Relaxed structures: V5Ni

Hydrostatic pressure was applied to V5Ni. The atoms and the lattice relaxed at each pressure.

V5Ni (Cmmm), relaxed in r2SCAN (our DFT code):
{"group": "Cmmm", "cell": {"a": 2.998, "b": 12.158, "c": 4.183}, "sites": [["Ni", "2c", 0, 0.5, 0.5], ["V", "2a", 0, 0, 0], ["V", "4i", 0, 0.3348, 0], ["V", "4j", 0, 0.1652, 0.5]]}

V5Ni (Cmmm), relaxed in PBEsol (our DFT code):
{"group": "Cmmm", "cell": {"a": 2.98, "b": 12.097, "c": 4.147}, "sites": [["Ni", "2c", 0, 0.5, 0.5], ["V", "2a", 0, 0, 0], ["V", "4i", 0, 0.3348, 0], ["V", "4j", 0, 0.1654, 0.5]]}

V5Ni (Cmmm), relaxed in N12 (VASP):
{"group": "Cmmm", "cell": {"a": 2.981, "b": 12.019, "c": 4.187}, "sites": [["Ni", "2c", 0, 0.5, 0.5], ["V", "2a", 0, 0, 0], ["V", "4i", 0, 0.3344, 0], ["V", "4j", 0, 0.1641, 0.5]]}

V5Ni (Cmmm), relaxed in HSE06 (our DFT code):
{"group": "Cmmm", "cell": {"a": 2.981, "b": 12.103, "c": 4.164}, "sites": [["Ni", "2c", 0, 0.5, 0.5], ["V", "2a", 0, 0, 0], ["V", "4i", 0, 0.3349, 0], ["V", "4j", 0, 0.1653, 0.5]]}

V5Ni (Cmmm), relaxed in HISS (our DFT code):
{"group": "Cmmm", "cell": {"a": 3.004, "b": 12.475, "c": 3.989}, "sites": [["Ni", "2c", 0, 0.5, 0.5], ["V", "2a", 0, 0, 0], ["V", "4i", 0, 0.3372, 0], ["V", "4j", 0, 0.1659, 0.5]]}

V5Ni (Cmmm), relaxed in LDA (SIESTA):
{"group": "Cmmm", "cell": {"a": 2.956, "b": 11.988, "c": 4.121}, "sites": [["Ni", "2c", 0, 0.5, 0.5], ["V", "2a", 0, 0, 0], ["V", "4i", 0, 0.335, 0], ["V", "4j", 0, 0.1652, 0.5]]}

V5Ni (Cmmm), at 1.5 GPa, relaxed in r2SCAN (our DFT code):
{"group": "Cmmm", "cell": {"a": 2.99, "b": 12.132, "c": 4.172}, "sites": [["Ni", "2c", 0, 0.5, 0.5], ["V", "2a", 0, 0, 0], ["V", "4i", 0, 0.3348, 0], ["V", "4j", 0, 0.1651, 0.5]]}

V5Ni (Cmmm), at 1.5 GPa, relaxed in PBEsol (our DFT code):
{"group": "Cmmm", "cell": {"a": 2.973, "b": 12.07, "c": 4.137}, "sites": [["Ni", "2c", 0, 0.5, 0.5], ["V", "2a", 0, 0, 0], ["V", "4i", 0, 0.3348, 0], ["V", "4j", 0, 0.1653, 0.5]]}

V5Ni (Cmmm), at 1.5 GPa, relaxed in N12 (VASP):
{"group": "Cmmm", "cell": {"a": 2.973, "b": 11.992, "c": 4.175}, "sites": [["Ni", "2c", 0, 0.5, 0.5], ["V", "2a", 0, 0, 0], ["V", "4i", 0, 0.3344, 0], ["V", "4j", 0, 0.1641, 0.5]]}

V5Ni (Cmmm), at 1.5 GPa, relaxed in HISS (our DFT code):
{"group": "Cmmm", "cell": {"a": 2.998, "b": 12.439, "c": 3.983}, "sites": [["Ni", "2c", 0, 0.5, 0.5], ["V", "2a", 0, 0, 0], ["V", "4i", 0, 0.3371, 0], ["V", "4j", 0, 0.1659, 0.5]]}

V5Ni (Cmmm), at 3 GPa, relaxed in r2SCAN (our DFT code):
{"group": "Cmmm", "cell": {"a": 2.983, "b": 12.105, "c": 4.161}, "sites": [["Ni", "2c", 0, 0.5, 0.5], ["V", "2a", 0, 0, 0], ["V", "4i", 0, 0.3348, 0], ["V", "4j", 0, 0.1651, 0.5]]}

V5Ni (Cmmm), at 3 GPa, relaxed in PBEsol (our DFT code):
{"group": "Cmmm", "cell": {"a": 2.966, "b": 12.043, "c": 4.127}, "sites": [["Ni", "2c", 0, 0.5, 0.5], ["V", "2a", 0, 0, 0], ["V", "4i", 0, 0.3348, 0], ["V", "4j", 0, 0.1653, 0.5]]}

V5Ni (Cmmm), at 3 GPa, relaxed in N12 (VASP):
{"group": "Cmmm", "cell": {"a": 2.966, "b": 11.966, "c": 4.164}, "sites": [["Ni", "2c", 0, 0.5, 0.5], ["V", "2a", 0, 0, 0], ["V", "4i", 0, 0.3344, 0], ["V", "4j", 0, 0.1641, 0.5]]}

V5Ni (Cmmm), at 3 GPa, relaxed in HISS (our DFT code):
{"group": "Cmmm", "cell": {"a": 2.99, "b": 12.398, "c": 3.979}, "sites": [["Ni", "2c", 0, 0.5, 0.5], ["V", "2a", 0, 0, 0], ["V", "4i", 0, 0.3371, 0], ["V", "4j", 0, 0.1658, 0.5]]}

V5Ni (Cmmm), at 4.5 GPa, relaxed in r2SCAN (our DFT code):
{"group": "Cmmm", "cell": {"a": 2.977, "b": 12.08, "c": 4.151}, "sites": [["Ni", "2c", 0, 0.5, 0.5], ["V", "2a", 0, 0, 0], ["V", "4i", 0, 0.3348, 0], ["V", "4j", 0, 0.1651, 0.5]]}

V5Ni (Cmmm), at 4.5 GPa, relaxed in PBEsol (our DFT code):
{"group": "Cmmm", "cell": {"a": 2.959, "b": 12.018, "c": 4.117}, "sites": [["Ni", "2c", 0, 0.5, 0.5], ["V", "2a", 0, 0, 0], ["V", "4i", 0, 0.3349, 0], ["V", "4j", 0, 0.1653, 0.5]]}

V5Ni (Cmmm), at 4.5 GPa, relaxed in N12 (VASP):
{"group": "Cmmm", "cell": {"a": 2.959, "b": 11.941, "c": 4.153}, "sites": [["Ni", "2c", 0, 0.5, 0.5], ["V", "2a", 0, 0, 0], ["V", "4i", 0, 0.3344, 0], ["V", "4j", 0, 0.1641, 0.5]]}

V5Ni (Cmmm), at 4.5 GPa, relaxed in HISS (our DFT code):
{"group": "Cmmm", "cell": {"a": 2.985, "b": 12.368, "c": 3.971}, "sites": [["Ni", "2c", 0, 0.5, 0.5], ["V", "2a", 0, 0, 0], ["V", "4i", 0, 0.337, 0], ["V", "4j", 0, 0.1658, 0.5]]}

V5Ni (Cmmm), at 6 GPa, relaxed in r2SCAN (our DFT code):
{"group": "Cmmm", "cell": {"a": 2.97, "b": 12.054, "c": 4.141}, "sites": [["Ni", "2c", 0, 0.5, 0.5], ["V", "2a", 0, 0, 0], ["V", "4i", 0, 0.3348, 0], ["V", "4j", 0, 0.165, 0.5]]}

V5Ni (Cmmm), at 6 GPa, relaxed in PBEsol (our DFT code):
{"group": "Cmmm", "cell": {"a": 2.952, "b": 11.993, "c": 4.108}, "sites": [["Ni", "2c", 0, 0.5, 0.5], ["V", "2a", 0, 0, 0], ["V", "4i", 0, 0.3349, 0], ["V", "4j", 0, 0.1653, 0.5]]}

V5Ni (Cmmm), at 6 GPa, relaxed in N12 (VASP):
{"group": "Cmmm", "cell": {"a": 2.952, "b": 11.916, "c": 4.142}, "sites": [["Ni", "2c", 0, 0.5, 0.5], ["V", "2a", 0, 0, 0], ["V", "4i", 0, 0.3344, 0], ["V", "4j", 0, 0.1641, 0.5]]}

V5Ni (Cmmm), at 6 GPa, relaxed in HSE06 (our DFT code):
{"group": "Cmmm", "cell": {"a": 2.956, "b": 11.998, "c": 4.125}, "sites": [["Ni", "2c", 0, 0.5, 0.5], ["V", "2a", 0, 0, 0], ["V", "4i", 0, 0.3349, 0], ["V", "4j", 0, 0.1652, 0.5]]}

V5Ni (Cmmm), at 6 GPa, relaxed in HISS (our DFT code):
{"group": "Cmmm", "cell": {"a": 2.978, "b": 12.335, "c": 3.965}, "sites": [["Ni", "2c", 0, 0.5, 0.5], ["V", "2a", 0, 0, 0], ["V", "4i", 0, 0.3369, 0], ["V", "4j", 0, 0.1658, 0.5]]}

V5Ni (Cmmm), at 6 GPa, relaxed in LDA (SIESTA):
{"group": "Cmmm", "cell": {"a": 2.93, "b": 11.892, "c": 4.084}, "sites": [["Ni", "2c", 0, 0.5, 0.5], ["V", "2a", 0, 0, 0], ["V", "4i", 0, 0.335, 0], ["V", "4j", 0, 0.1651, 0.5]]}
